Crystal record: RbAlS2 (P42/m)

This crystal was modelled from RbAlS2 (Immm; itself a constructed crystal) by relaxing it anew from a structure of space group P42/m.

We optimised the atoms and lattice with plane-wave HSE06 in VASP, keeping the symmetry. For comparison we relaxed it with r2SCAN (VASP) and the machine-learned potential PET-OMat-S+D3(BJ).

Computing times, on virtual CPUs of a shared Intel Xeon server
Method | k-points | One run
HSE06 (VASP) | 2×2×2 | 3.4 min on 1 CPU
r2SCAN (VASP) | 3×3×4 | 2 min on 1 CPU
TASK (VASP) | 3×3×4 | 99 s on 1 CPU
r2SCAN0 (VASP) | 2×2×2 | 95 s on 2 CPUs
HSE06+BSE (VASP) | 3×3×4 | 19 min on 16 CPUs
PET-OMat-S+D3(BJ) | n/a | under 1 s on 1 CPU
One run is the wall time to compute the 8-atom cell from scratch, at fixed geometry with those k-points, plus any analysis of its bands, orbitals and charges, which differs between methods. Semilocal runs correct the energies, forces and stresses of HSE06 (VASP) for a coarse k-mesh, and a single run's time leaves them out. The time of a method with +BSE in its name includes its semilocal bands and screening, but not the run whose gap it borrows.

The formation energy's elemental references include the S8 molecule. Optical values are for the mean permittivity over polarisations, from direct transitions, broadened by 0.1 eV or more, and lack excitons, local fields and phonons. They have a k-mesh of their own (6×6×6), which can leave them a few per cent off. For HSE06 they come from its own bands, often on a coarser mesh. The onset of absorption is not the band gap. In tests on known crystals, it was typically 23% too low in PBEsol and 8% too low in r2SCAN, but 9% too high with the hybrid HSE06. The HSE06 k-mesh is coarse, which can put its gap about 0.1 eV off.

data_RbAlS2
_symmetry_space_group_name_H-M 'P42/m'
_symmetry_Int_Tables_number 84
_cell_length_a 7.405
_cell_length_b 7.405
_cell_length_c 5.713
_cell_angle_alpha 90
_cell_angle_beta 90
_cell_angle_gamma 90
loop_
_atom_site_label
_atom_site_fract_x
_atom_site_fract_y
_atom_site_fract_z
Al1 0 0 0.25
S1 0.2138 0.0978 0
Rb1 0 0.5 0

Property | Method and value
Band gap (eV) | HSE06 gives 3.96, r2SCAN gives 3.62
Formation energy (eV/atom) | HSE06 gives −1.406, r2SCAN gives −1.489, PET-OMat-S+D3(BJ) gives −1.328
Volume per atom (Å³) | HSE06 gives 39.15, r2SCAN gives 38.21, PET-OMat-S+D3(BJ) gives 36.80
Onset of strong absorption (10 per μm), in eV | HSE06 gives 5.49, r2SCAN gives 5.00

In HSE06 the gap is indirect; the valence edge is mainly S p; the conduction edge is mainly S s and Rb s. TASK in the program VASP disagrees on the band gap, giving 5.68 eV. Local-orbital LDA in the program SIESTA disagrees on the volume per atom, giving 33.71 Å³. Excitons were added by the Bethe-Salpeter equation (HSE06+BSE, in VASP), on PBEsol bands moved rigidly to the gap of HSE06. The equation's k-mesh and limited bands can put its refractive index 5% off, or 10% near the absorption edge. HSE06's gap is often 1 to 3 eV too narrow in a wide-gap crystal, and about 1 eV in a thin film, which puts the excitons too low by as much, and an index up to 15% too high. In HSE06+BSE, the mean refractive index at 589 nm is 1.87.

At 0 K, PBEsol in the program GPAW finds no imaginary vibration at the zone centre, though PET-OMat-S+D3(BJ) finds a vibration that is very soft or unstable. In HSE06 another structure, of space group C2/c, lies 22 meV/atom lower.